Relaxed structures: SnSi3

The amount of Ga in SnSi3 was varied, by putting it in place of one Sn atom in cells of 32 and 16 atoms. In each cell the atoms and the lattice relaxed.

SnSi3 (C2/m), relaxed in LDA (SIESTA):
{"group": "C2/m", "cell": {"a": 15.041, "b": 3.924, "c": 6.999, "beta": 117.61}, "sites": [["Si", "4i", 0.0154, 0.5, 0.1831], ["Si", "4i", 0.037, 0, 0.6994], ["Si", "4i", 0.2177, 0, 0.8964], ["Sn", "4i", 0.2052, 0.5, 0.355]]}

Ga substituting for Sn in SnSi3 (C2/m), 12.5% Ga, relaxed in r2SCAN (VASP):
32
Lattice="0 7.8269 0 -3.2465 -3.9134 6.1922 11.85 3.9134 6.2049" pbc="T T T"
Si -0.636 -0.004 2.324
Si -0.636 3.917 2.324
Si 2.771 1.957 2.784
Si 2.754 5.87 2.816
Si 1.551 0.014 3.362
Si 1.551 3.899 3.362
Si 4.938 1.957 3.866
Si 4.943 5.87 3.856
Si 5.021 3.918 5.25
Si 5.021 7.822 5.25
Si -2.468 -1.957 5.265
Si -2.393 1.957 5.308
Sn 1.293 0.228 5.879
Sn 1.293 3.686 5.879
Sn 8.944 5.87 5.869
Sn 8.949 9.784 5.853
Sn -0.218 -1.957 6.459
Sn 7.206 3.908 6.544
Sn 7.206 7.833 6.544
Ga -0.445 1.957 6.652
Si 3.518 0.011 7.111
Si 3.518 3.903 7.111
Si 11.141 9.784 7.132
Si 11.134 5.87 7.15
Si 3.666 1.957 8.507
Si 3.621 5.87 8.488
Si 7.087 3.919 9.065
Si 7.087 7.821 9.065
Si 5.851 1.957 9.545
Si 5.823 5.87 9.525
Si 9.282 3.928 10.104
Si 9.282 7.812 10.104

Ga substituting for Sn in SnSi3 (C2/m), 12.5% Ga, relaxed in PBEsol (VASP):
32
Lattice="0 7.7715 0 -3.2379 -3.8857 6.1859 11.8238 3.8857 6.2013" pbc="T T T"
Si -0.632 -0.008 2.331
Si -0.632 3.894 2.331
Si 2.778 1.943 2.741
Si 2.746 5.829 2.855
Si 1.548 0.03 3.364
Si 1.548 3.856 3.364
Si 4.946 5.829 3.841
Si 4.921 1.943 3.852
Si 4.991 3.891 5.235
Si 4.991 7.766 5.235
Si -2.465 -1.943 5.26
Si -2.399 1.943 5.284
Sn 8.946 9.714 5.845
Sn 1.305 0.287 5.883
Sn 1.305 3.599 5.883
Sn 8.939 5.829 5.878
Sn -0.188 -1.943 6.404
Sn 7.168 3.874 6.536
Sn 7.168 7.783 6.536
Ga -0.508 1.943 6.69
Si 3.52 0.011 7.111
Si 3.52 3.875 7.111
Si 11.132 9.714 7.127
Si 11.128 5.829 7.158
Si 3.669 1.943 8.506
Si 3.604 5.829 8.49
Si 7.075 3.891 9.058
Si 7.075 7.767 9.058
Si 5.84 1.943 9.547
Si 5.805 5.829 9.509
Si 9.265 3.895 10.086
Si 9.265 7.762 10.086

Ga substituting for Sn in SnSi3 (C2/m), 12.5% Ga, relaxed in LDA (SIESTA):
32
Lattice="0 7.7602 0 -3.2317 -3.8801 6.1702 11.7853 3.8801 6.1773" pbc="T T T"
Si -0.635 -0.008 2.322
Si -0.635 3.889 2.322
Si 2.77 1.94 2.733
Si 2.734 5.82 2.851
Si 1.54 0.031 3.355
Si 1.54 3.849 3.355
Si 4.907 1.94 3.841
Si 4.932 5.82 3.829
Si -2.456 -1.94 5.25
Si 4.98 3.886 5.221
Si 4.98 7.754 5.221
Si -2.394 1.94 5.273
Sn 8.905 5.82 5.848
Sn 8.909 9.7 5.819
Sn 1.289 0.287 5.864
Sn 1.289 3.593 5.864
Sn -0.183 -1.94 6.389
Sn 7.153 3.871 6.517
Sn 7.153 7.769 6.517
Ga -0.509 1.94 6.678
Si 3.502 0.011 7.085
Si 3.502 3.869 7.085
Si 11.086 5.82 7.129
Si 11.09 9.7 7.097
Si 3.651 1.94 8.476
Si 3.586 5.82 8.461
Si 7.051 3.886 9.031
Si 7.051 7.755 9.031
Si 5.817 1.94 9.51
Si 5.782 5.82 9.476
Si 9.236 3.889 10.055
Si 9.236 7.751 10.055

Ga substituting for Sn in SnSi3 (C2/m), 25% Ga, relaxed in r2SCAN (VASP) (doubtful: two programs disagree under PBEsol):
16
Lattice="4.3024 -1.9381 6.1803 7.5322 1.9369 0.0178 0.0007 7.7448 -0.0028" pbc="T T T"
Sn 2.979 1.941 0.294
Ga 2.776 5.807 0.451
Si 6.775 3.885 0.926
Si 6.786 7.732 0.92
Si 6.874 1.935 2.302
Si 6.908 5.81 2.327
Si 2.796 1.939 2.814
Si 2.789 5.803 2.811
Si 9.069 1.944 3.335
Si 9.08 5.802 3.362
Si 4.969 1.949 3.877
Si 4.966 5.792 3.87
Si 5.057 -0.004 5.244
Si 5.13 3.873 5.29
Sn 8.864 2.148 5.858
Sn 8.866 5.593 5.88

Ga substituting for Sn in SnSi3 (C2/m), 25% Ga, relaxed in PBEsol (VASP) (doubtful: two programs disagree under PBEsol):
16
Lattice="4.2969 -1.9337 6.1698 7.5088 1.9314 0.027 0.0007 7.7228 -0.0042" pbc="T T T"
Sn 2.996 1.95 0.257
Ga 2.717 5.774 0.474
Si 6.769 3.876 0.941
Si 6.768 7.707 0.929
Si 6.854 1.927 2.309
Si 6.901 5.795 2.339
Si 2.795 1.934 2.778
Si 2.781 5.784 2.828
Si 9.046 1.946 3.334
Si 9.061 5.776 3.383
Si 4.95 1.938 3.859
Si 4.962 5.78 3.858
Si 5.049 -0.002 5.233
Si 5.103 3.858 5.264
Sn 8.862 2.188 5.856
Sn 8.837 5.532 5.898

Ga substituting for Sn in SnSi3 (C2/m), 25% Ga, relaxed in LDA (SIESTA):
16
Lattice="4.2803 -1.9295 6.1512 7.4865 1.9275 0.0224 0.0008 7.7068 -0.0041" pbc="T T T"
Sn 2.99 1.948 0.262
Ga 2.715 5.762 0.475
Si 6.744 3.868 0.93
Si 6.743 7.691 0.917
Si 6.829 1.922 2.295
Si 6.878 5.784 2.325
Si 2.786 1.93 2.774
Si 2.774 5.772 2.823
Si 9.015 1.942 3.318
Si 9.031 5.764 3.367
Si 4.937 1.934 3.848
Si 4.95 5.767 3.847
Si 5.035 -0.002 5.218
Si 5.089 3.85 5.251
Sn 8.825 2.184 5.831
Sn 8.8 5.524 5.874
